Relaxed structures: FeCo4Ni2

In FeCo4Ni2, a fraction x of the Fe atoms was replaced by Mn. Every composition used one cell of 14 atoms with 2 of these sites, and the atoms and the lattice relaxed.

FeCo4Ni2 (Cm), spin-polarized, relaxed in PBEsol (VASP):
{"group": "Cm", "cell": {"a": 4.243, "b": 2.451, "c": 14.178, "beta": 95.73}, "sites": [["Co", "2a", 0.2141, 0.5, 0.1429], ["Co", "2a", 0.2859, 0, 0.8576], ["Co", "2a", 0.3582, 0.5, 0.5731], ["Co", "2a", 0.4273, 0, 0.2829], ["Fe", "2a", 0.1427, 0, 0.4283], ["Ni", "2a", 0.072, 0.5, 0.7156], ["Ni", "2a", 0.4998, 0.5, 0.9996]]}

FeCo4Ni2 (Cm), spin-polarized, relaxed in r2SCAN (VASP):
{"group": "Cm", "cell": {"a": 4.281, "b": 2.473, "c": 14.399, "beta": 95.75}, "sites": [["Co", "2a", 0.214, 0.5, 0.1418], ["Co", "2a", 0.2861, 0, 0.8584], ["Co", "2a", 0.3584, 0.5, 0.5753], ["Co", "2a", 0.4272, 0, 0.2809], ["Fe", "2a", 0.1421, 0, 0.4274], ["Ni", "2a", 0.0724, 0.5, 0.7167], ["Ni", "2a", 0.4998, 0.5, 0.9995]]}

MnCo4Ni2 (Cm), spin-polarized, relaxed in PBEsol (VASP):
{"group": "Cm", "cell": {"a": 4.221, "b": 2.436, "c": 14.074, "beta": 95.73}, "sites": [["Co", "2a", 0.0713, 0.5, 0.7135], ["Co", "2a", 0.1438, 0, 0.4314], ["Co", "2a", 0.2144, 0.5, 0.1432], ["Co", "2a", 0.285, 0, 0.8554], ["Mn", "2a", 0.357, 0.5, 0.5705], ["Ni", "2a", 0.4289, 0, 0.2864], ["Ni", "2a", 0.4996, 0.5, 0.9996]]}

MnCo4Ni2 (Cm), spin-polarized, relaxed in r2SCAN (VASP) (doubtful):
{"group": "Cm", "cell": {"a": 4.366, "b": 2.521, "c": 14.257, "beta": 95.78}, "sites": [["Co", "2a", 0.0743, 0.5, 0.7198], ["Co", "2a", 0.14, 0, 0.4239], ["Co", "2a", 0.2134, 0.5, 0.1417], ["Co", "2a", 0.2868, 0, 0.8583], ["Mn", "2a", 0.3586, 0.5, 0.5723], ["Ni", "2a", 0.0007, 0, 0.0005], ["Ni", "2a", 0.4263, 0, 0.2834]]}
